Relaxed structures: TiWP2

In TiWP2, one W atom in 9 was replaced by Zr or Mo. All runs used one cell of 36 atoms, in which the atoms and the lattice relaxed.

TiWP2 (P-3m1), relaxed in GAM (VASP) (doubtful: it relaxed to a cell whose proportions differ from the given one's by over 8%):
{"group": "P-3m1", "cell": {"a": 3.055, "c": 6.668}, "sites": [["P", "2d", "1/3", "2/3", 0.2494], ["Ti", "1a", 0, 0, 0], ["W", "1b", 0, 0, 0.5]]}

TiWP2 (P-3m1), relaxed in HSE06 (our DFT code):
{"group": "P-3m1", "cell": {"a": 3.198, "c": 6.519}, "sites": [["P", "2d", "1/3", "2/3", 0.2506], ["Ti", "1a", 0, 0, 0], ["W", "1b", 0, 0, 0.5]]}

TiWP2 (P-3m1), relaxed in HISS (our DFT code):
{"group": "P-3m1", "cell": {"a": 3.188, "c": 6.487}, "sites": [["P", "2d", "1/3", "2/3", 0.2504], ["Ti", "1a", 0, 0, 0], ["W", "1b", 0, 0, 0.5]]}

Zr substituting for W in TiWP2 (P-3m1), 1 in 9, relaxed in r2SCAN (our DFT code):
{"group": "R-3m", "cell": {"a": 9.832, "c": 19.39}, "sites": [["P", "18h", 0.101, 0.5505, 0.25], ["P", "18h", 0.1096, 0.2192, 0.9165], ["P", "18h", 0.1109, 0.2218, 0.2504], ["Ti", "3a", 0, 0, 0], ["Ti", "6c", 0, 0, 0.3356], ["Ti", "18f", 0, 0.3313, 0], ["W", "6c", 0, 0, 0.1677], ["W", "18g", 0, 0.3416, 0.5], ["Zr", "3b", 0, 0, 0.5]]}

Zr substituting for W in TiWP2 (P-3m1), 1 in 9, relaxed in PBEsol (our DFT code):
{"group": "R-3m", "cell": {"a": 9.656, "c": 19.545}, "sites": [["P", "18h", 0.1026, 0.5513, 0.2507], ["P", "18h", 0.1099, 0.2197, 0.9167], ["P", "18h", 0.1111, 0.5555, 0.9173], ["Ti", "3a", 0, 0, 0], ["Ti", "6c", 0, 0, 0.3351], ["Ti", "18f", 0, 0.3314, 0], ["W", "6c", 0, 0, 0.1675], ["W", "18g", 0, 0.3394, 0.5], ["Zr", "3b", 0, 0, 0.5]]}

Zr substituting for W in TiWP2 (P-3m1), 1 in 9, relaxed in GAM (VASP) (doubtful: it relaxed to a cell whose proportions differ from the given one's by over 8%):
{"group": "R-3m", "cell": {"a": 9.24, "c": 20.039}, "sites": [["P", "18h", 0.1033, 0.5516, 0.251], ["P", "18h", 0.11, 0.2201, 0.9169], ["P", "18h", 0.1111, 0.5555, 0.9173], ["Ti", "3a", 0, 0, 0], ["Ti", "6c", 0, 0, 0.3348], ["Ti", "18f", 0, 0.3316, 0], ["W", "6c", 0, 0, 0.1672], ["W", "18g", 0, 0.3379, 0.5], ["Zr", "3b", 0, 0, 0.5]]}

Zr substituting for W in TiWP2 (P-3m1), 1 in 9, relaxed in r2SCAN+SOC (our DFT code):
{"group": "R-3m", "cell": {"a": 9.833, "c": 19.388}, "sites": [["P", "18h", 0.1011, 0.5506, 0.2501], ["P", "18h", 0.1096, 0.2192, 0.9165], ["P", "18h", 0.1109, 0.2218, 0.2505], ["Ti", "3a", 0, 0, 0], ["Ti", "6c", 0, 0, 0.3355], ["Ti", "18f", 0, 0.3312, 0], ["W", "6c", 0, 0, 0.1677], ["W", "18g", 0, 0.3414, 0.5], ["Zr", "3b", 0, 0, 0.5]]}

Zr substituting for W in TiWP2 (P-3m1), 1 in 9, relaxed in HSE06 (our DFT code):
{"group": "R-3m", "cell": {"a": 9.696, "c": 19.506}, "sites": [["P", "18h", 0.102, 0.551, 0.2504], ["P", "18h", 0.1097, 0.2193, 0.9166], ["P", "18h", 0.1111, 0.2222, 0.2507], ["Ti", "3a", 0, 0, 0], ["Ti", "6c", 0, 0, 0.3355], ["Ti", "18f", 0, 0.3314, 0], ["W", "6c", 0, 0, 0.1677], ["W", "18g", 0, 0.3406, 0.5], ["Zr", "3b", 0, 0, 0.5]]}

Zr substituting for W in TiWP2 (P-3m1), 1 in 9, relaxed in HISS (our DFT code):
{"group": "R-3m", "cell": {"a": 9.671, "c": 19.401}, "sites": [["P", "18h", 0.1016, 0.5508, 0.2505], ["P", "18h", 0.1096, 0.2193, 0.9167], ["P", "18h", 0.111, 0.2221, 0.2509], ["Ti", "3a", 0, 0, 0], ["Ti", "6c", 0, 0, 0.3357], ["Ti", "18f", 0, 0.3315, 0], ["W", "6c", 0, 0, 0.1677], ["W", "18g", 0, 0.3411, 0.5], ["Zr", "3b", 0, 0, 0.5]]}

Mo substituting for W in TiWP2 (P-3m1), 1 in 9, relaxed in r2SCAN (our DFT code):
{"group": "R-3m", "cell": {"a": 9.711, "c": 19.486}, "sites": [["Mo", "3b", 0, 0, 0.5], ["P", "18h", 0.111, 0.5555, 0.2496], ["P", "18h", 0.1111, 0.2221, 0.9162], ["P", "18h", 0.1111, 0.2222, 0.2495], ["Ti", "3a", 0, 0, 0], ["Ti", "6c", 0, 0, 0.3334], ["Ti", "18f", 0, 0.3331, 0], ["W", "6c", 0, 0, 0.1667], ["W", "18g", 0, 0.3334, 0.5]]}

Mo substituting for W in TiWP2 (P-3m1), 1 in 9, relaxed in PBEsol (our DFT code):
{"group": "R-3m", "cell": {"a": 9.565, "c": 19.576}, "sites": [["Mo", "3b", 0, 0, 0.5], ["P", "18h", 0.111, 0.2219, 0.5832], ["P", "18h", 0.1111, 0.2222, 0.2499], ["P", "18h", 0.1111, 0.5556, 0.5833], ["Ti", "3a", 0, 0, 0], ["Ti", "6c", 0, 0, "1/3"], ["Ti", "18f", 0, 0.3332, 0], ["W", "6c", 0, 0, 0.1666], ["W", "18g", 0, 0.3333, 0.5]]}

Mo substituting for W in TiWP2 (P-3m1), 1 in 9, relaxed in GAM (VASP) (doubtful: it relaxed to a cell whose proportions differ from the given one's by over 8%):
{"group": "R-3m", "cell": {"a": 9.164, "c": 20.006}, "sites": [["Mo", "3b", 0, 0, 0.5], ["P", "18h", 0.1108, 0.2216, 0.5835], ["P", "18h", 0.111, 0.5555, 0.5835], ["P", "18h", 0.1111, 0.5555, 0.9168], ["Ti", "3a", 0, 0, 0], ["Ti", "6c", 0, 0, 0.3331], ["Ti", "18f", 0, 0.3332, 0], ["W", "6c", 0, 0, 0.1666], ["W", "18g", 0, 0.3333, 0.5]]}

Mo substituting for W in TiWP2 (P-3m1), 1 in 9, relaxed in r2SCAN+SOC (our DFT code):
{"group": "R-3m", "cell": {"a": 9.712, "c": 19.48}, "sites": [["Mo", "3b", 0, 0, 0.5], ["P", "18h", 0.1111, 0.5555, 0.2497], ["P", "18h", 0.1111, 0.2222, 0.9163], ["P", "18h", 0.1111, 0.2222, 0.2496], ["Ti", "3a", 0, 0, 0], ["Ti", "6c", 0, 0, 0.3334], ["Ti", "18f", 0, 0.3331, 0], ["W", "6c", 0, 0, 0.1667], ["W", "18g", 0, 0.3334, 0.5]]}

Mo substituting for W in TiWP2 (P-3m1), 1 in 9, relaxed in HSE06 (our DFT code):
{"group": "R-3m", "cell": {"a": 9.596, "c": 19.546}, "sites": [["Mo", "3b", 0, 0, 0.5], ["P", "18h", 0.1109, 0.2218, 0.5832], ["P", "18h", 0.1111, 0.5555, 0.5831], ["P", "18h", 0.1111, 0.2222, 0.2497], ["Ti", "3a", 0, 0, 0], ["Ti", "6c", 0, 0, 0.3333], ["Ti", "18f", 0, 0.3331, 0], ["W", "6c", 0, 0, 0.1666], ["W", "18g", 0, 0.3332, 0.5]]}

Mo substituting for W in TiWP2 (P-3m1), 1 in 9, relaxed in HISS (our DFT code):
{"group": "R-3m", "cell": {"a": 9.563, "c": 19.456}, "sites": [["Mo", "3b", 0, 0, 0.5], ["P", "18h", 0.1109, 0.2218, 0.5833], ["P", "18h", 0.1111, 0.5555, 0.9165], ["P", "18h", 0.1111, 0.5555, 0.5832], ["Ti", "3a", 0, 0, 0], ["Ti", "6c", 0, 0, 0.3332], ["Ti", "18f", 0, 0.3331, 0], ["W", "6c", 0, 0, 0.1666], ["W", "18g", 0, 0.3331, 0.5]]}
